Computed properties of Hf2ZrSnSe8 (C2/m)

Hf2ZrSnSe8 was built from Hf3TiSe8 (R-3m) by replacing 33.3% of the Hf by Zr in an ordered pattern, then replacing Ti by Sn.

The geometry is from rev-vdW-DF2 (VASP, 500 eV cutoff) under symmetry constraints. Values from r2SCAN+rVV10 (VASP) follow a separate relaxation.

Computing times, on virtual CPUs of a shared AMD EPYC server
Method | k-points | One run
rev-vdW-DF2 (VASP) | 5×5×5 | 2.4 min on 16 CPUs
r2SCAN+rVV10 (VASP) | 5×5×5 | 3.5 min on 16 CPUs
HSE06 (VASP) | 3×3×3 | 17 min on 16 CPUs
One run is the wall time to compute the 12-atom cell from scratch, at fixed geometry with those k-points, plus any analysis of its bands, orbitals and charges, which differs between methods.

Monoclinic, C2/m (No. 12), with a = 13.142 Å, b = 7.574 Å, c = 7.651 Å, β = 124.8°
Sn 2d (0, 1/2, 1/2)
Se 4i (0.7490, 0, 0.250), 8j (0.0018, 0.246, 0.246), 4i (0.2450, 0, 0.247)
Zr 2c (0, 0, 1/2)
Hf 4f (1/4, 1/4, 1/2)

Hf has 6 Se at 2.68 to 2.69 Å; Zr has 6 Se at 2.70 to 2.71 Å; Sn has 6 Se at 2.75 Å.

Property | Method and value
Formation energy (eV/atom) | rev-vdW-DF2 gives −1.051, r2SCAN+rVV10 gives −1.232
Volume per atom (Å³) | rev-vdW-DF2 gives 26.05, r2SCAN+rVV10 gives 26.28

It has no band gap in rev-vdW-DF2.